ZrPtSiGe (Pmm2)

This crystal was modelled from TiPtSi2 (Pmc21; itself made from TiSi by substitution) by replacing Ti by Zr, then replacing 50% of the Si by Ge in an ordered pattern.

VASP relaxed the cell in LDA, with PBE PAW potentials (Si, Ge_d, Zr_sv, Pt), a 500 eV cutoff, Gaussian smearing of 0.1 eV. That geometry also served for r2SCAN (GPAW). A copy was also relaxed with the machine-learned potential MACE-MPA-0.

Computing times, on virtual CPUs of a shared server
Method | k-points | One run
LDA (VASP) | 5×10×7 | not given
r2SCAN (GPAW) | 5×10×7 | 2.6 min on 8 CPUs
MACE-MPA-0 | n/a | under 1 s on 1 CPU
One run is the wall time to compute the 8-atom cell from scratch, at fixed geometry with those k-points, plus any analysis of its bands, orbitals and charges, which differs between methods.

A machine-learned potential finds that this structure, once disturbed, distorts and gains at least 35 meV per atom. The density of states is a broadened average over interpolated bands, and can be 20% or more from the value at the Fermi level itself.

data_ZrPtSiGe
_symmetry_space_group_name_H-M 'Pmm2'
_symmetry_Int_Tables_number 25
_cell_length_a 3.68
_cell_length_b 7.314
_cell_length_c 4.886
_cell_angle_alpha 90
_cell_angle_beta 90
_cell_angle_gamma 90
loop_
_atom_site_label
_atom_site_fract_x
_atom_site_fract_y
_atom_site_fract_z
Ge1 0 0.5 0.4313
Si1 0.5 0.5 0.8225
Ge2 0.5 0 0.1273
Si2 0 0 0.5815
Zr1 0 0.2579 0.0028
Pt1 0.5 0.2339 0.5159

Formation energy (eV/atom): LDA gives −0.694, MACE-MPA-0 gives −0.641
Volume per atom (Å³): LDA gives 16.44, MACE-MPA-0 gives 17.21
Bulk modulus (GPa): MACE-MPA-0 gives 125
Density of states within 0.4 eV of E_F (states/eV per atom): LDA gives 0.50, r2SCAN gives 0.45

It has no band gap in LDA, and the states at the Fermi level are mainly Zr d and Pt d.

At 0 K, MACE-MPA-0 finds a vibration that is very soft or unstable.